Relaxed structures: Ge5SSeTe3

In Ge5SSeTe3, every Ge atom was replaced by Sn or Pb. Each began in the structure of Ge5SSeTe3, and the atoms and the lattice relaxed within its symmetry.

Ge5SSeTe3 (Cm), relaxed in PBEsol (our DFT code):
{"group": "Cm", "cell": {"a": 7.229, "b": 4.048, "c": 16.52, "beta": 97.33}, "sites": [["Ge", "2a", 0.0043, 0, 0.002], ["Ge", "2a", 0.1059, 0.5, 0.7875], ["Ge", "2a", 0.2104, 0, 0.6167], ["Ge", "2a", 0.3024, 0.5, 0.4032], ["Ge", "2a", 0.4004, 0, 0.1894], ["S", "2a", 0.3566, 0.5, 0.6974], ["Se", "2a", 0.1617, 0.5, 0.092], ["Te", "2a", 0.0687, 0, 0.293], ["Te", "2a", 0.269, 0, 0.8917], ["Te", "2a", 0.4736, 0, 0.5062]]}

Ge5SSeTe3 (Cm), relaxed in PBE0 (our DFT code):
{"group": "Cm", "cell": {"a": 7.704, "b": 4.053, "c": 16.551, "beta": 95.31}, "sites": [["Ge", "2a", 0.0133, 0, 0.0035], ["Ge", "2a", 0.1169, 0.5, 0.7902], ["Ge", "2a", 0.2159, 0, 0.6164], ["Ge", "2a", 0.3127, 0.5, 0.4046], ["Ge", "2a", 0.4127, 0, 0.1919], ["S", "2a", 0.3414, 0.5, 0.6947], ["Se", "2a", 0.151, 0.5, 0.0904], ["Te", "2a", 0.0621, 0, 0.2922], ["Te", "2a", 0.2628, 0, 0.8912], ["Te", "2a", 0.4643, 0, 0.504]]}

Sn5SSeTe3 (Cm), relaxed in r2SCAN (our DFT code):
{"group": "Cm", "cell": {"a": 7.839, "b": 4.375, "c": 17.824, "beta": 97.4}, "sites": [["S", "2a", 0.3566, 0.5, 0.6975], ["Se", "2a", 0.1617, 0.5, 0.0926], ["Sn", "2a", 0.0049, 0, 0.002], ["Sn", "2a", 0.1075, 0.5, 0.7881], ["Sn", "2a", 0.2114, 0, 0.6154], ["Sn", "2a", 0.3004, 0.5, 0.4025], ["Sn", "2a", 0.3994, 0, 0.1893], ["Te", "2a", 0.0682, 0, 0.2933], ["Te", "2a", 0.2694, 0, 0.8926], ["Te", "2a", 0.4735, 0, 0.5057]]}

Sn5SSeTe3 (Cm), relaxed in PBE0 (our DFT code):
{"group": "Cm", "cell": {"a": 7.932, "b": 4.354, "c": 17.831, "beta": 96.51}, "sites": [["S", "2a", 0.3542, 0.5, 0.6957], ["Se", "2a", 0.1599, 0.5, 0.0912], ["Sn", "2a", 0.0071, 0, 0.0033], ["Sn", "2a", 0.1096, 0.5, 0.7894], ["Sn", "2a", 0.2126, 0, 0.6164], ["Sn", "2a", 0.3024, 0.5, 0.4038], ["Sn", "2a", 0.4026, 0, 0.1908], ["Te", "2a", 0.0664, 0, 0.2926], ["Te", "2a", 0.2678, 0, 0.8917], ["Te", "2a", 0.4704, 0, 0.5042]]}

Sn5SSeTe3 (Cm), relaxed in HSE06 (our DFT code):
{"group": "Cm", "cell": {"a": 7.852, "b": 4.361, "c": 17.846, "beta": 96.99}, "sites": [["S", "2a", 0.3571, 0.5, 0.6969], ["Se", "2a", 0.162, 0.5, 0.0921], ["Sn", "2a", 0.0051, 0, 0.0025], ["Sn", "2a", 0.1076, 0.5, 0.7886], ["Sn", "2a", 0.2111, 0, 0.6158], ["Sn", "2a", 0.3003, 0.5, 0.403], ["Sn", "2a", 0.4, 0, 0.19], ["Te", "2a", 0.068, 0, 0.2931], ["Te", "2a", 0.2693, 0, 0.8922], ["Te", "2a", 0.4725, 0, 0.5048]]}

Pb5SSeTe3 (R3m), relaxed in PBEsol (our DFT code):
{"group": "R3m", "cell": {"a": 4.429, "c": 54.187}, "sites": [["Pb", "3a", 0, 0, 0.0281], ["Pb", "3a", 0, 0, 0.2328], ["Pb", "3a", 0, 0, 0.4238], ["Pb", "3a", 0, 0, 0.6234], ["Pb", "3a", 0, 0, 0.8283], ["S", "3a", 0, 0, 0.9281], ["Se", "3a", 0, 0, 0.7261], ["Te", "3a", 0, 0, 0.1261], ["Te", "3a", 0, 0, 0.3258], ["Te", "3a", 0, 0, 0.5305]]}

Pb5SSeTe3 (R3m), relaxed in MS1 (VASP):
{"group": "R3m", "cell": {"a": 4.467, "c": 54.739}, "sites": [["Pb", "3a", 0, 0, 0.1899], ["Pb", "3a", 0, 0, 0.3819], ["Pb", "3a", 0, 0, 0.5816], ["Pb", "3a", 0, 0, 0.7859], ["Pb", "3a", 0, 0, 0.9857], ["S", "3a", 0, 0, 0.8864], ["Se", "3a", 0, 0, 0.6845], ["Te", "3a", 0, 0, 0.0845], ["Te", "3a", 0, 0, 0.2842], ["Te", "3a", 0, 0, 0.4883]]}

Pb5SSeTe3 (started in R3m), relaxed in r2SCAN (our DFT code):
{"group": "Cm", "cell": {"a": 7.778, "b": 4.49, "c": 18.489, "beta": 98.06}, "sites": [["Pb", "2a", 0.0143, 0, 0.9998], ["Pb", "2a", 0.1184, 0.5, 0.8123], ["Pb", "2a", 0.214, 0, 0.5993], ["Pb", "2a", 0.3099, 0.5, 0.3862], ["Pb", "2a", 0.419, 0, 0.2132], ["S", "2a", 0.1133, 0, 0.2997], ["Se", "2a", 0.3155, 0, 0.9057], ["Te", "2a", 0.0113, 0.5, 0.4928], ["Te", "2a", 0.2158, 0.5, 0.1063], ["Te", "2a", 0.4155, 0.5, 0.7056]]}

Pb5SSeTe3 (started in R3m), relaxed in HSE06 (our DFT code):
{"group": "Cm", "cell": {"a": 7.759, "b": 4.479, "c": 18.473, "beta": 98.07}, "sites": [["Pb", "2a", 0.014, 0, 0.9997], ["Pb", "2a", 0.1182, 0.5, 0.8121], ["Pb", "2a", 0.2139, 0, 0.5994], ["Pb", "2a", 0.3096, 0.5, 0.3865], ["Pb", "2a", 0.419, 0, 0.2131], ["S", "2a", 0.1136, 0, 0.2998], ["Se", "2a", 0.3157, 0, 0.9057], ["Te", "2a", 0.0115, 0.5, 0.4932], ["Te", "2a", 0.2159, 0.5, 0.1062], ["Te", "2a", 0.4156, 0.5, 0.7054]]}

Pb5SSeTe3 (R3m), relaxed in LDA (CP2K):
{"group": "R3m", "cell": {"a": 4.369, "c": 53.364}, "sites": [["Pb", "3a", 0, 0, 0.1715], ["Pb", "3a", 0, 0, 0.3763], ["Pb", "3a", 0, 0, 0.576], ["Pb", "3a", 0, 0, 0.767], ["Pb", "3a", 0, 0, 0.9717], ["S", "3a", 0, 0, 0.0722], ["Se", "3a", 0, 0, 0.2742], ["Te", "3a", 0, 0, 0.4697], ["Te", "3a", 0, 0, 0.6743], ["Te", "3a", 0, 0, 0.8741]]}

Sn5SSeTe3 (Cm), held on the lattice of Ge5SSeTe3, relaxed in PBEsol (our DFT code):
{"group": "Cm", "cell": {"a": 7.228, "b": 4.048, "c": 16.52, "beta": 97.33}, "sites": [["S", "2a", 0.3861, 0.5, 0.7007], ["Se", "2a", 0.1838, 0.5, 0.0931], ["Sn", "2a", 0.08, 0.5, 0.7833], ["Sn", "2a", 0.1925, 0, 0.6184], ["Sn", "2a", 0.287, 0.5, 0.4021], ["Sn", "2a", 0.3814, 0, 0.1858], ["Sn", "2a", 0.4855, 0.5, 0], ["Te", "2a", 0.0841, 0, 0.2937], ["Te", "2a", 0.2829, 0, 0.8915], ["Te", "2a", 0.4897, 0, 0.5107]]}

Sn5SSeTe3 (Cm), held on the lattice of Ge5SSeTe3, relaxed in r2SCAN (our DFT code):
{"group": "Cm", "cell": {"a": 7.736, "b": 4.066, "c": 16.569, "beta": 95.43}, "sites": [["S", "2a", 0.386, 0.5, 0.7007], ["Se", "2a", 0.1834, 0.5, 0.0932], ["Sn", "2a", 0.0782, 0.5, 0.7842], ["Sn", "2a", 0.1945, 0, 0.6172], ["Sn", "2a", 0.288, 0.5, 0.4017], ["Sn", "2a", 0.3811, 0, 0.1861], ["Sn", "2a", 0.4847, 0.5, 0.0002], ["Te", "2a", 0.0842, 0, 0.2938], ["Te", "2a", 0.2821, 0, 0.8923], ["Te", "2a", 0.4907, 0, 0.5096]]}

Sn5SSeTe3 (Cm), held on the lattice of Ge5SSeTe3, relaxed in PBE0 (our DFT code):
{"group": "Cm", "cell": {"a": 7.701, "b": 4.054, "c": 16.551, "beta": 95.35}, "sites": [["S", "2a", 0.3861, 0.5, 0.7007], ["Se", "2a", 0.1833, 0.5, 0.0932], ["Sn", "2a", 0.078, 0.5, 0.7842], ["Sn", "2a", 0.1946, 0, 0.6174], ["Sn", "2a", 0.2883, 0.5, 0.4017], ["Sn", "2a", 0.3813, 0, 0.186], ["Sn", "2a", 0.4845, 0.5, 0.0001], ["Te", "2a", 0.0843, 0, 0.294], ["Te", "2a", 0.2823, 0, 0.8921], ["Te", "2a", 0.4903, 0, 0.5096]]}

Sn5SSeTe3 (Cm), held on the lattice of Ge5SSeTe3, relaxed in HSE06 (our DFT code):
{"group": "Cm", "cell": {"a": 7.621, "b": 4.059, "c": 16.573, "beta": 95.71}, "sites": [["S", "2a", 0.3861, 0.5, 0.7007], ["Se", "2a", 0.1834, 0.5, 0.0931], ["Sn", "2a", 0.0785, 0.5, 0.784], ["Sn", "2a", 0.1942, 0, 0.6175], ["Sn", "2a", 0.288, 0.5, 0.4019], ["Sn", "2a", 0.3813, 0, 0.1861], ["Sn", "2a", 0.4846, 0.5, 0], ["Te", "2a", 0.0844, 0, 0.294], ["Te", "2a", 0.2823, 0, 0.892], ["Te", "2a", 0.4903, 0, 0.5097]]}
